Relaxed structures: Ge5Si4C

Hydrostatic pressure was applied to Ge5Si4C. The atoms and the lattice relaxed at each pressure.

Ge5Si4C (Imm2), at 2.5 GPa, relaxed in r2SCAN (VASP):
{"group": "Imm2", "cell": {"a": 3.727, "b": 3.771, "c": 26.622}, "sites": [["C", "2a", 0, 0, 0.8948], ["Ge", "2a", 0, 0, 0.1004], ["Ge", "2a", 0, 0, 0.4906], ["Ge", "2b", 0, 0.5, 0.5448], ["Ge", "2b", 0, 0.5, 0.757], ["Ge", "2b", 0, 0.5, 0.9349], ["Si", "2a", 0, 0, 0.3101], ["Si", "2a", 0, 0, 0.7043], ["Si", "2b", 0, 0.5, 0.153], ["Si", "2b", 0, 0.5, 0.3603]]}

Ge5Si4C (Imm2), at 2.5 GPa, relaxed in PBEsol (VASP):
{"group": "Imm2", "cell": {"a": 3.702, "b": 3.782, "c": 26.567}, "sites": [["C", "2b", 0, 0.5, 0.8947], ["Ge", "2a", 0, 0, 0.544], ["Ge", "2a", 0, 0, 0.7574], ["Ge", "2a", 0, 0, 0.9332], ["Ge", "2b", 0, 0.5, 0.1006], ["Ge", "2b", 0, 0.5, 0.4901], ["Si", "2a", 0, 0, 0.153], ["Si", "2a", 0, 0, 0.3609], ["Si", "2b", 0, 0.5, 0.311], ["Si", "2b", 0, 0.5, 0.7049]]}

Ge5Si4C (Imm2), at 5 GPa, relaxed in r2SCAN (VASP):
{"group": "Imm2", "cell": {"a": 3.698, "b": 3.743, "c": 26.418}, "sites": [["C", "2b", 0, 0.5, 0.8948], ["Ge", "2a", 0, 0, 0.5447], ["Ge", "2a", 0, 0, 0.7571], ["Ge", "2a", 0, 0, 0.9347], ["Ge", "2b", 0, 0.5, 0.1004], ["Ge", "2b", 0, 0.5, 0.4905], ["Si", "2a", 0, 0, 0.153], ["Si", "2a", 0, 0, 0.3605], ["Si", "2b", 0, 0.5, 0.3102], ["Si", "2b", 0, 0.5, 0.7043]]}

Ge5Si4C (Imm2), at 5 GPa, relaxed in PBEsol (VASP):
{"group": "Imm2", "cell": {"a": 3.673, "b": 3.754, "c": 26.351}, "sites": [["C", "2a", 0, 0, 0.8947], ["Ge", "2a", 0, 0, 0.1006], ["Ge", "2a", 0, 0, 0.49], ["Ge", "2b", 0, 0.5, 0.5439], ["Ge", "2b", 0, 0.5, 0.7575], ["Ge", "2b", 0, 0.5, 0.933], ["Si", "2a", 0, 0, 0.3112], ["Si", "2a", 0, 0, 0.705], ["Si", "2b", 0, 0.5, 0.153], ["Si", "2b", 0, 0.5, 0.3612]]}

Ge5Si4C (Imm2), at 10 GPa, relaxed in r2SCAN (VASP):
{"group": "Imm2", "cell": {"a": 3.649, "b": 3.694, "c": 26.072}, "sites": [["C", "2b", 0, 0.5, 0.8948], ["Ge", "2a", 0, 0, 0.5445], ["Ge", "2a", 0, 0, 0.7572], ["Ge", "2a", 0, 0, 0.9343], ["Ge", "2b", 0, 0.5, 0.1003], ["Ge", "2b", 0, 0.5, 0.4903], ["Si", "2a", 0, 0, 0.1529], ["Si", "2a", 0, 0, 0.3609], ["Si", "2b", 0, 0.5, 0.3104], ["Si", "2b", 0, 0.5, 0.7044]]}

Ge5Si4C (Imm2), at 10 GPa, relaxed in PBEsol (VASP):
{"group": "Imm2", "cell": {"a": 3.618, "b": 3.709, "c": 25.983}, "sites": [["C", "2a", 0, 0, 0.8948], ["Ge", "2a", 0, 0, 0.1006], ["Ge", "2a", 0, 0, 0.4899], ["Ge", "2b", 0, 0.5, 0.5436], ["Ge", "2b", 0, 0.5, 0.7576], ["Ge", "2b", 0, 0.5, 0.9325], ["Si", "2a", 0, 0, 0.3115], ["Si", "2a", 0, 0, 0.7052], ["Si", "2b", 0, 0.5, 0.1528], ["Si", "2b", 0, 0.5, 0.3616]]}
